Computed properties of IrFe2Co2Ni (P21)

IrFe2Co2Ni was built from IrCo4Ni (C2; itself made from Co by substitution) by making a 2 + 2 superlattice of Co and Fe (100) planes (on the ordered crystal's own axes).

VASP relaxed the cell in PBEsol, with PBE PAW potentials (Fe, Co, Ni, Ir), a 450 eV cutoff, Gaussian smearing of 0.1 eV. That geometry also served for r2SCAN (VASP). A copy was also relaxed with the machine-learned potential PET-OMat-S.

Computing times, on virtual CPUs of a shared Intel Xeon server
Method | k-points | One run
PBEsol (VASP) | 7×4×4 | 6.5 min on 16 CPUs
r2SCAN (VASP) | 7×4×4 | 20 min on 16 CPUs
PET-OMat-S | n/a | under 1 s on 1 CPU
One run is the wall time to compute the 24-atom cell from scratch, at fixed geometry with those k-points, plus any analysis of its bands, orbitals and charges, which differs between methods.

The spins were started parallel, and another order may lie lower. The k-mesh alone can make changes of about 3% in the density of states, so its trend here is hardly resolved.

Monoclinic, P21 (No. 4), with a = 4.362 Å, b = 7.530 Å, c = 8.353 Å, β = 100.3°
Fe 2a (0.126, 0.834, 0.125), 2a (0.371, 0.170, 0.871), 2a (0.629, 0.002, 0.128), 2a (0.625, 0.331, 0.130)
Co 2a (0.376, 0.332, 0.375), 2a (0.120, 0.670, 0.623), 2a (0.119, 0.999, 0.623), 2a (0.123, 0.330, 0.624)
Ni 2a (0.125, 0.167, 0.126), 2a (0.624, 0.166, 0.624)
Ir 2a (0.125, 0.500, 0.126), 2a (0.623, 0.499, 0.626)

At 0 K, PET-OMat-S finds no imaginary vibration in a supercell of 48 atoms. In PBEsol it is unstable against its elements.

Method | Formation energy (eV/atom) | Spin moment per atom (μB) | Volume per atom (Å³) | Bulk modulus (GPa)
PBEsol | 0.029 | 1.34 | 11.25 | n/a
PET-OMat-S | 0.014 | n/a | 11.82 | 136
r2SCAN | n/a | 1.74 | n/a | n/a

It has no band gap in PBEsol, and the states at the Fermi level are mainly Co d and Fe d. In Quantum ESPRESSO, PBEsol gives a spin moment per atom of 1.45 μB.